Relaxed structures: GaSBr

One point defect at a time was put into GaSBr: Ga vacancy; Br vacancy; Br interstitial. The perfect cell has 24 atoms. Its lattice was held, and the atoms relaxed.

A neutral Ga vacancy in GaSBr (Pmmn), 24-atom cell, spin-polarized, relaxed in PBE+D3(BJ) (GPAW):
23
Lattice="5.0406 -7.0999 0 5.0406 7.0999 0 -5.0406 0 7.7004" pbc="T T T"
S 7.517 -1.778 0.594
S 2.178 1.594 0.586
S 7.801 1.584 0.636
S 2.67 -1.792 0.747
Ga 4.985 -4.947 0.912
Ga 5.154 -1.424 1.106
Ga 0.485 -1.698 1.554
Br 4.951 3.323 2.379
Br 5.122 -3.507 2.846
Br -0.051 0.134 2.925
Br 5.058 -0.066 3.062
Br 2.302 -1.79 4.81
Br 2.404 -5.296 4.874
Br 2.652 1.792 4.927
Br 2.719 5.344 4.92
S 0.021 3.887 6.397
Ga 2.145 -0.07 6.596
Ga -2.216 -0.045 6.663
Ga 2.294 -3.637 6.755
Ga 2.428 3.456 6.883
S -0.05 -3.206 6.993
S -0.135 5.828 6.992
S -0.026 0.452 7.261

A neutral Br vacancy in GaSBr (Pmmn), 24-atom cell, relaxed in PBE+D3(BJ) (GPAW):
{"group": "Fmm2", "cell": {"a": 10.081, "b": 14.2, "c": 15.401}, "sites": [["Br", "4a", 0, 0, 0.8196], ["Br", "8c", 0, 0.2407, 0.319], ["Br", "16e", 0.2431, 0.1224, 0.679], ["Ga", "8b", 0.25, 0.25, 0.0598], ["Ga", "8c", 0, 0.1228, 0.9417], ["Ga", "8c", 0, 0.1401, 0.4498], ["Ga", "8d", 0.2492, 0, 0.0564], ["S", "4a", 0, 0, 0.0494], ["S", "4a", 0, 0, 0.5336], ["S", "8c", 0, 0.2433, 0.0552], ["S", "16e", 0.2497, 0.1249, 0.4495]]}

A neutral Br interstitial in GaSBr (Pmmn), 24-atom cell, relaxed in PBE+D3(BJ) (GPAW):
25
Lattice="5.0406 -7.0999 0 5.0406 7.0999 0 -5.0406 0 7.7004" pbc="T T T"
S 2.587 -1.765 0.66
S 7.632 -1.742 0.704
Ga 5.14 5.253 0.74
Ga 5.056 -5.202 0.779
S 7.624 1.747 0.77
S 2.563 1.924 0.752
Ga 5.115 -1.739 0.851
Ga 5.07 1.776 0.881
Br 0.791 0.145 2.63
Br 4.996 -3.55 2.688
Br 5.025 0.026 2.724
Br 5.196 3.553 2.674
Br -1.209 -0.852 3.807
Br 2.467 -5.257 4.94
Br 2.638 -1.73 4.891
Br 2.667 1.846 4.927
Br 1.831 5.253 4.986
Ga 2.587 -3.479 6.734
S 0.038 -3.452 6.845
Ga 2.546 0.035 6.764
Ga 2.603 3.497 6.836
S 0.03 0.038 6.911
Ga -2.518 0.142 6.873
S 0.059 3.472 6.862
S 5.076 0.061 6.955
